Relaxed structures: ThTlTe2Cl

In ThTlTe2Cl, one Cl atom in 6 was replaced by S, Se or Br. All runs used one cell of 30 atoms, in which the atoms and the lattice relaxed.

ThTlTe2Cl (P-1), relaxed in r2SCAN:
{"group": "P-1", "cell": {"a": 4.528, "b": 9.302, "c": 9.663, "alpha": 74.38, "beta": 89.98, "gamma": 89.99}, "sites": [["Cl", "2i", 0.2499, 0.4733, 0.2428], ["Te", "2i", 0.2498, 0.8543, 0.8908], ["Te", "2i", 0.2502, 0.8238, 0.4486], ["Th", "2i", 0.2501, 0.1807, 0.3182], ["Tl", "2i", 0.2501, 0.2353, 0.816]]}

ThTlTe2Cl (P-1), relaxed in PBEsol:
{"group": "P-1", "cell": {"a": 4.443, "b": 9.19, "c": 9.438, "alpha": 74.31, "beta": 89.97, "gamma": 89.99}, "sites": [["Cl", "2i", 0.2499, 0.4762, 0.2441], ["Te", "2i", 0.2496, 0.8549, 0.8951], ["Te", "2i", 0.2503, 0.8254, 0.4439], ["Th", "2i", 0.2501, 0.1831, 0.318], ["Tl", "2i", 0.2501, 0.2297, 0.8152]]}

S substituting for Cl in ThTlTe2Cl (P-1), 1 in 6, relaxed in r2SCAN:
30
Lattice="9.3408 -4.529 0.0229 -2.5539 4.5106 9.1923 -9.3387 -9.0532 0.0023" pbc="T T T"
Te -1.595 -10.198 1.031
Te -1.669 -5.669 1.002
Te -1.658 -1.126 0.999
Tl 1.708 -1.124 1.649
Tl 1.723 -10.219 1.678
Tl 1.688 -5.682 1.669
Cl -5.029 -7.951 2.28
Cl -5.064 -3.394 2.289
Cl 4.3 -3.393 2.296
Th -2.528 -3.401 2.932
Th -2.501 -7.943 2.962
Th 6.828 -3.392 2.976
Te 0.511 -7.905 4.102
Te 0.478 -3.413 4.09
Te 0.503 1.087 4.091
Te -2.996 -5.662 5.119
Te -3.01 -1.141 5.121
Te -2.934 -10.185 5.15
Th -9.155 -5.661 6.316
Th -0.011 -5.668 6.302
Th -0.012 -1.158 6.282
Cl 2.529 -1.212 6.929
S -6.721 -5.652 7.005
Cl 2.528 -5.602 6.954
Tl -4.649 -7.771 7.437
Tl -4.646 -3.551 7.433
Tl -4.189 1.146 7.517
Te -0.921 -7.921 8.22
Te -0.926 -3.411 8.211
Te -0.859 1.098 8.219

S substituting for Cl in ThTlTe2Cl (P-1), 1 in 6, relaxed in PBEsol:
30
Lattice="9.2124 -4.4297 0.0142 -2.5252 4.415 8.9781 -9.2145 -8.8633 0.0086" pbc="T T T"
Te -1.629 -5.553 0.932
Te -1.616 -1.081 0.933
Te -1.563 -9.982 0.971
Tl 1.65 -10.001 1.639
Tl 1.612 -5.566 1.626
Tl 1.63 -1.099 1.609
Cl -4.998 -7.784 2.206
Cl -5.019 -3.317 2.189
Cl 4.203 -3.319 2.238
Th -2.516 -3.322 2.849
Th -2.499 -7.771 2.889
Th 6.704 -3.313 2.91
Te 0.474 -3.347 3.947
Te 0.501 -7.74 3.962
Te 0.495 1.068 3.956
Te -2.965 -5.531 5.031
Te -2.975 -1.128 5.047
Te -2.897 -9.953 5.086
Th 0.012 -1.138 6.134
Th 0.005 -5.553 6.159
Th -9.014 -5.543 6.18
Cl 2.508 -5.48 6.837
Cl 2.52 -1.192 6.795
S -6.596 -5.533 6.881
Tl -4.503 -7.608 7.264
Tl -4.504 -3.473 7.264
Tl -4.09 1.12 7.342
Te -0.988 -7.762 8.04
Te -0.983 -3.339 8.036
Te -0.868 1.075 8.06

Se substituting for Cl in ThTlTe2Cl (P-1), 1 in 6, spin-polarized, relaxed in r2SCAN:
30
Lattice="9.223 -4.4564 0.0383 -2.4679 4.5203 9.2926 -9.3261 -9.1292 -0.0549" pbc="T T T"
Te -1.6 -10.195 1.039
Te -1.674 -5.668 1.003
Te -1.621 -1.116 0.995
Tl 1.672 -5.669 1.648
Tl 1.753 -1.146 1.634
Tl 1.701 -10.18 1.685
Cl -5.028 -7.975 2.174
Cl -5.013 -3.402 2.241
Cl 4.268 -3.344 2.23
Th -2.49 -3.388 2.939
Th -2.526 -7.932 2.956
Th 6.767 -3.317 3.016
Te 0.468 -7.933 4.136
Te 0.505 -3.41 4.13
Te 0.552 1.092 4.142
Te -3.097 -10.18 5.12
Te -3.039 -5.651 5.113
Te -3.013 -1.138 5.125
Th -9.271 -5.775 6.276
Th -0.052 -5.669 6.298
Th -0.027 -1.156 6.325
Cl 2.457 -5.644 7.049
Cl 2.493 -1.102 7.052
Se -6.75 -5.68 7.307
Tl -4.439 -3.489 7.549
Tl -4.53 -7.768 7.613
Tl -4.225 1.123 7.581
Te -0.992 -7.937 8.251
Te -0.898 -3.422 8.252
Te -0.918 1.088 8.262

Se substituting for Cl in ThTlTe2Cl (P-1), 1 in 6, spin-polarized, relaxed in PBEsol:
30
Lattice="9.1475 -4.3773 0.0249 -2.4672 4.4256 9.0401 -9.2306 -8.9272 -0.034" pbc="T T T"
Te -1.65 -5.551 0.933
Te -1.609 -1.081 0.929
Te -1.608 -9.983 0.966
Tl 1.601 -9.98 1.641
Tl 1.594 -5.566 1.626
Tl 1.648 -1.106 1.614
Cl -5.03 -7.794 2.172
Cl -5.01 -3.335 2.196
Cl 4.173 -3.291 2.219
Th -2.536 -7.764 2.881
Th -2.507 -3.316 2.86
Th 6.663 -3.254 2.93
Te 0.453 -7.76 3.98
Te 0.475 -3.34 3.969
Te 0.512 1.079 3.981
Te -2.995 -5.528 5.03
Te -3.028 -9.96 5.063
Te -2.974 -1.119 5.054
Th -9.13 -5.623 6.146
Th -0.023 -5.553 6.155
Th 0.009 -1.131 6.159
Cl 2.474 -5.487 6.848
Cl 2.514 -1.133 6.831
Se -6.568 -5.597 6.972
Tl -4.368 -3.418 7.327
Tl -4.39 -7.662 7.363
Tl -4.094 1.102 7.386
Te -1.021 -7.763 8.068
Te -0.947 -3.341 8.068
Te -0.88 1.073 8.099

Br substituting for Cl in ThTlTe2Cl (P-1), 1 in 6, relaxed in r2SCAN:
30
Lattice="9.3596 -4.5295 -0.0077 -2.581 4.5291 9.3046 -9.3566 -9.0526 0.0061" pbc="T T T"
Te -1.614 -10.182 1.024
Te -1.633 -5.652 1.018
Te -1.631 -1.14 1.018
Tl 1.733 -10.185 1.721
Tl 1.723 -5.661 1.708
Tl 1.728 -1.133 1.702
Cl -5.04 -7.919 2.249
Cl 4.322 -3.402 2.223
Cl -5.037 -3.393 2.279
Th 6.844 -3.4 2.939
Th -2.515 -7.918 2.954
Th -2.509 -3.396 2.97
Te 0.466 -7.931 4.167
Te 0.483 -3.391 4.169
Te 0.465 1.141 4.167
Te -3.1 -10.191 5.116
Te -3.049 -5.662 5.138
Te -3.059 -1.125 5.132
Th -9.5 -5.658 6.338
Th -0.062 -5.661 6.338
Th -0.072 -1.126 6.339
Cl 2.469 -5.678 7.02
Cl 2.454 -1.108 7.038
Br -6.825 -5.655 7.112
Tl -4.284 -7.942 7.604
Tl -4.259 -3.369 7.606
Tl -4.334 1.127 7.594
Te -0.944 -7.918 8.289
Te -0.909 -3.395 8.292
Te -0.981 1.128 8.282

Br substituting for Cl in ThTlTe2Cl (P-1), 1 in 6, relaxed in PBEsol:
30
Lattice="9.2404 -4.4444 0.0017 -2.5387 4.4443 9.0862 -9.2368 -8.8812 -0.0043" pbc="T T T"
Te -1.582 -9.989 0.957
Te -1.594 -5.545 0.957
Te -1.593 -1.119 0.955
Tl 1.658 -9.991 1.685
Tl 1.65 -5.556 1.68
Tl 1.653 -1.111 1.675
Cl -5.006 -7.766 2.206
Cl -5.003 -3.33 2.233
Cl 4.236 -3.34 2.192
Th -2.502 -7.768 2.882
Th -2.496 -3.331 2.899
Th 6.738 -3.336 2.877
Te 0.466 -7.78 4.027
Te 0.48 -3.327 4.029
Te 0.464 1.12 4.027
Te -3.057 -9.999 5.036
Te -3.005 -5.556 5.06
Te -3.013 -1.103 5.055
Th -9.351 -5.55 6.18
Th -0.031 -5.554 6.192
Th -0.04 -1.105 6.192
Cl 2.477 -5.564 6.848
Br -6.695 -5.547 6.917
Cl 2.465 -1.092 6.862
Tl -4.174 -7.784 7.413
Tl -4.15 -3.311 7.413
Tl -4.211 1.107 7.406
Te -0.935 -7.769 8.134
Te -0.907 -3.331 8.136
Te -0.967 1.107 8.129
